Monoclinic CaSn2Br6 from first principles

The starting structure is a calculated one from the Alexandria database (agm005585693).

How was it computed?
We optimised the atoms and lattice with plane-wave rVV10 in our DFT code, keeping the symmetry. We then ran the hybrid HSE06 (our DFT code) and r2SCAN-L (VASP) on the result.

Computing times, on virtual CPUs of a shared AMD EPYC server
Method | k-points | One run
rVV10 (our DFT code) | 7×7×3 | 56 s on 1 CPU
r2SCAN-L (VASP) | 7×7×3 | not given
HSE06 (our DFT code) | 4×4×2 | 51 s on 2 CPUs
One run is the wall time to compute the 9-atom cell from scratch, at fixed geometry with those k-points, plus any analysis of its bands, orbitals and charges, which differs between methods. Semilocal runs correct the energies, forces and stresses of HSE06 (our DFT code) for a coarse k-mesh, and a single run's time leaves them out.

The formation energy's elemental references include the Br2 molecule. r2SCAN-L is an orbital-free form of r2SCAN, which takes the density's Laplacian in place of the kinetic energy density. r2SCAN-L typically makes a semiconductor's gap 0.8 eV too narrow. The HSE06 k-mesh is coarse, which can put its gap about 0.05 eV off. The geometry comes from the rVV10 functional, which tends to make lattice constants too large, by up to about 3%.

What does the calculation predict?
Property | rVV10 | HSE06 | r2SCAN-L
Band gap (eV) | 2.17 | 3.09 | 2.49
Formation energy (eV/atom) | −1.488 | n/a | n/a
Volume per atom (Å³) | 33.59 | n/a | n/a
Harmonic-mean electron mass (m_e) | 0.487 | 0.507 | 0.555

In rVV10 the gap is nearly direct; the valence edge is mainly Br p and Sn s; the conduction edge is mainly Sn p. r2SCAN+rVV10 in our DFT code has no result, as it relaxes the crystal to another structure. r2SCAN+rVV10 in the program VASP has no result, as it relaxes the crystal to another structure.

What is known of its stability?
At 0 K, rVV10 finds almost no stiffness against one strain.

Where are the atoms?
The crystal is monoclinic (C2/m). Its primitive cell in POSCAR format:
CaSn2Br6
1.0
7.2915 -2.1551 0.3554
7.2915 2.1551 0.3554
-1.635 0 9.5406
Ca Br Sn
1 6 2
Direct
0 0 0
0.0059 0.0059 0.3008
0.9941 0.9941 0.6992
0.2977 0.2977 0.3356
0.7023 0.7023 0.6644
0.3622 0.3622 0.9693
0.6378 0.6378 0.0307
0.3448 0.3448 0.6607
0.6552 0.6552 0.3393